Ag2TiCrO4 (Imma)

The starting structure is that of LiTiO2 (Imma), with the Ti on one of its sites replaced by Cr, and Li replaced by Ag.

VASP relaxed the atoms and the lattice in PBE+U, with PBE PAW potentials (O, Ti_pv, Cr_pv, Ag), a 520 eV cutoff, Gaussian smearing of 0.05 eV, U = 3.7 eV on Cr d and 5×5×5 k-points along the computed cell's own vectors. r2SCAN was run once at that geometry, with no U, from the same starting spins. Its potential for Cr has the 3p shell in the core. The spins are collinear and spin–orbit coupling is left out, so no moment has an orbital part. An atom's moment is the part within a sphere round it, so the atoms' moments needn't add up to the cell's. In a test, such moments on V to Ni lay typically 0.2 to 0.4 μB from measured ordered moments. In a test, a search of spin orders like the one below ended with antiparallel spins for three in four known antiferromagnets, and with parallel ones for seven in eight ferromagnets.

Computing times, on virtual CPUs of a shared Intel Xeon server
Method | k-points | Work | Runs | Total CPU time
PBE+U (VASP) | 5×5×5 | 1 cell of 16 atoms, relaxed | 6 | 2 h
r2SCAN (VASP) | 5×5×5 | 1 cell of 16 atoms, fixed geometry | 1 | 40 min
A total includes any relaxation, mostly from another method's geometry, and further runs for band edges, spin states, other properties or references, whose cells and meshes can differ.

A machine-learned potential finds that the relaxed structure, once disturbed, distorts and gains about 144 meV per atom or more. In a metal, r2SCAN tends to overstate moments. The PBE+U formation energy is against the pure elements, each relaxed by the same method but with no U on Cr. It includes the fitted corrections of Wang et al. (2021) that the Materials Project uses: −0.687 eV for each O and −1.999 eV for each Cr. In a test on known compounds, such values lay typically 0.05 eV per atom from measured enthalpies, and over 0.18 in one case of ten. It doesn't show whether the crystal is stable against other compounds.

Net spin moment of the 16-atom cell: PBE+U gives 0.00 μB, r2SCAN gives 0.00 μB
Formation energy: PBE+U gives −1.691 eV/atom
Volume: PBE+U gives 12.67 Å³ per atom

In PBE+U the state given has antiparallel spins that cancel, and no gap or one of under 0.1 eV. Its spins started with sizes of 4 μB on Cr. The crystal was first relaxed from a start with parallel spins, and one other pattern of signs was then tried at that geometry. That lay 1 meV per atom of Cr below the first state, so it was relaxed in its turn and is the one given. The first had parallel spins, with a net moment of 7.99 μB for this cell. So small a difference leaves the true order open. The relaxation kept the symmetry of the atoms and their starting spins. Any distortions of under 0.02 Å were then averaged out.

The crystal is orthorhombic (Imma). Its 16-atom cell in extended XYZ format, in Å:
16
Lattice="-3.024 5.2833 3.1716 3.024 -5.2833 3.1716 3.024 5.2833 -3.1716" pbc="T T T"
O 3.024 2.642 0.321
O 1.512 4.669 1.586
O -1.512 4.669 1.586
O 0 2.642 2.85
O 0 2.642 0.27
O 1.512 0.614 1.586
O 1.512 5.897 -1.586
O 3.024 2.642 2.902
Ti -1.512 2.642 1.586
Ti 1.512 2.642 1.586
Cr 0 0 0
Cr 0 5.283 0
Ag 3.024 0 0
Ag 1.512 2.642 -1.586
Ag 1.512 -2.642 1.586
Ag 0 0 3.172

Spin moments in μB, in the same order of atoms:
PBE+U: 0.00 0.00 0.00 0.00 0.00 0.00 0.00 0.00 0.00 0.00 3.76 −3.76 0.00 0.00 0.00 0.00
r2SCAN: 0.00 0.00 0.00 0.00 0.00 0.00 0.00 0.00 0.00 0.00 3.74 −3.74 0.00 0.00 0.00 0.00